Computed properties of Mn2RhIn (F-43m)

Mn2RhIn was built from Mn2CoIn (F-43m) by replacing Co by Rh.

Method
r2SCAN: meta-GGA DFT (our DFT code), gave the structure
HSE06: hybrid DFT (our DFT code), relaxed for itself
PBEsol: plane-wave DFT (our DFT code), relaxed for itself

Computing times, on virtual CPUs of a shared AMD EPYC server
Method | k-points | One run
r2SCAN (our DFT code) | 11×11×11 | 55 s on 1 CPU
PBEsol (our DFT code) | 11×11×11 | 31 s on 1 CPU
mBEEF (VASP) | 11×11×11 | not given
r2SCAN+rVV10 (our DFT code) | 11×11×11 | 28 s on 1 CPU
HSE06 (our DFT code) | 9×9×9 | 45 s on 8 CPUs
PBEsol+DMFT (w2dynamics) | 16×16×16 | not given
One run is the wall time to compute the 4-atom cell from scratch, at fixed geometry with those k-points, plus any analysis of its bands, orbitals and charges, which differs between methods. DMFT's k-points and times are for primitive cells, which can have fewer atoms, and one run covers its bands and all the iterations of its loop.

r2SCAN tends to overstate a metal's moments. The formation energy's elemental references include antiferromagnetic fcc Mn. HSE06 tends to make a metal's bands too wide and its moments too large, so a GGA is often nearer to measurement. The density of states is a broadened average over interpolated bands, and can be 20% or more from the value at the Fermi level itself. Bulk Mn2RhIn was computed with parallel spins. At its relaxed geometry under PBEsol, the lower of two antiparallel starts ends about 110 meV per magnetic atom lower, so the moment, gap and stability given are not the ground state's.

Structure
The crystal is cubic (F-43m). Its primitive cell in POSCAR format:
Mn2RhIn
1.0
-4.4766 0 0
-2.2383 -3.8769 0
-2.2383 -1.2923 3.6552
Mn Rh In
2 1 1
Direct
0 0 0
0.75 0.75 0.75
0.5 0.5 0.5
0.25 0.25 0.25

Stability
At 0 K, r2SCAN finds no imaginary vibration at the zone centre, though PBEsol finds almost no stiffness against one strain.

Properties
Formation energy (eV/atom): r2SCAN gives −0.307, HSE06 gives −0.366, PBEsol gives 0.075
Spin moment per atom (μB): r2SCAN gives 2.04, HSE06 gives 2.13, PBEsol gives 1.87
Volume per atom (Å³): r2SCAN gives 15.86, HSE06 gives 16.34, PBEsol gives 15.04
Bulk modulus (GPa): HSE06 gives 117
Density of states at E_F (states/eV per atom): r2SCAN gives 0.31, HSE06 gives 0.31, PBEsol gives 1.00

It has no band gap in r2SCAN, and the states at the Fermi level are mainly Mn d, Rh d and In p. It has none in HSE06 either. The machine-learned potential PET-OMat-S disagrees on the bulk modulus, giving 147 GPa. Dynamical mean-field theory (PBEsol+DMFT in w2dynamics; U = 6 eV and J = 0.76 eV on Mn d; U = 4.5 eV and J = 0.67 eV on Rh d) describes the paramagnet at 600 K. Such results depend on U and J. The paramagnet is a bad metal, in which d electrons of Mn scatter too strongly to form quasiparticles, so it has no mass enhancement. It has unscreened d moments of up to 3.9 μB.